Relaxed structures: RuP4

Films of RuP4 with (001) faces were cut to different thicknesses. Each has the bulk's composition, and bare surfaces. The in-plane lattice was held at the bulk's, and all atoms relaxed.

RuP4 (P-1), relaxed in PBEsol:
{"group": "P-1", "cell": {"a": 4.696, "b": 7.13, "c": 7.507, "alpha": 111.22, "beta": 90.36, "gamma": 100.4}, "sites": [["P", "2i", 0.1747, 0.162, 0.7857], ["P", "2i", 0.2028, 0.7035, 0.875], ["P", "2i", 0.2711, 0.4274, 0.452], ["P", "2i", 0.3398, 0.9131, 0.562], ["P", "2i", 0.3908, 0.1675, 0.2303], ["P", "2i", 0.4009, 0.6319, 0.1003], ["Ru", "1a", 0, 0, 0], ["Ru", "2i", 0.0591, 0.6268, 0.3282]]}

The (001) surface of RuP4 (P-1), 4.7 Å film, relaxed in PBEsol:
10
Lattice="4.6964 0 0 -1.2871 7.0125 0 0 0 16.9859" pbc="T T F"
P 1.943 7 6.483
P 0.087 1.696 6.631
Ru 4.011 3.614 7.734
P 1.697 0.64 7.95
P 2.582 5.366 7.938
P 3.046 2.131 9.036
P 0.874 4.418 9.048
Ru -0.555 6.169 9.252
P -0.039 1.075 10.355
P 1.513 2.783 10.503

The (001) surface of RuP4 (P-1), 11.6 Å film, relaxed in PBEsol:
25
Lattice="4.6964 0 0 -1.2871 7.0125 0 0 0 23.9625" pbc="T T F"
P 2.021 6.909 6.627
P 0.223 1.498 6.691
Ru 3.951 3.427 7.471
P 2.765 5.344 8.009
P 1.696 0.6 8.092
P 0.746 4.549 8.768
P 2.977 2.197 8.995
Ru -0.477 6.235 9.707
P 1.637 3.34 10.372
P 4.129 1.024 10.501
P 3.392 4.498 11.102
P 1.11 6.917 11.287
Ru 0.047 2.771 11.981
P 2.394 5.638 12.676
P 1.398 1.044 12.86
P 0.662 4.518 13.461
P 3.154 2.203 13.591
Ru -0.715 6.319 14.256
P 1.814 3.345 14.968
P 4.045 0.993 15.195
P 3.095 4.942 15.87
P 2.026 0.198 15.953
Ru 0.84 2.115 16.492
P -0.129 4.044 17.272
P 1.483 5.646 17.336

The (001) surface of RuP4 (P-1), 18.6 Å film, relaxed in PBEsol:
40
Lattice="4.6964 0 0 -1.2871 7.0125 0 0 0 30.9391" pbc="T T F"
P 2.021 6.909 6.626
P 0.223 1.499 6.691
Ru 3.951 3.427 7.472
P 2.765 5.346 8.01
P 1.697 0.601 8.091
P 0.747 4.549 8.768
P 2.976 2.197 8.996
Ru -0.475 6.237 9.706
P 1.636 3.341 10.374
P 4.129 1.024 10.501
P 3.392 4.506 11.101
P 1.111 6.915 11.291
Ru 0.039 2.776 11.975
P 2.393 5.628 12.685
P 1.386 1.045 12.853
P 0.669 4.501 13.477
P 3.133 2.236 13.59
Ru -0.693 6.298 14.27
P 1.774 3.375 15.039
P 4.042 1.026 15.134
P 2.083 0.275 15.805
P 3.064 4.939 15.9
Ru 0.835 2.015 16.669
P 1.705 6.077 17.35
P -0.527 3.812 17.462
P 0.043 0.256 18.087
P 2.446 2.685 18.254
Ru 0.103 5.537 18.964
P 3.727 1.398 19.648
P 1.446 3.808 19.838
P 1.997 0.276 20.438
P 3.202 4.972 20.565
Ru 0.616 2.076 21.234
P 1.862 6.116 21.943
P -0.605 3.764 22.171
P 4.428 0.699 22.848
P 2.073 2.968 22.93
Ru 0.888 4.886 23.467
P -0.081 6.814 24.248
P 2.817 1.404 24.313
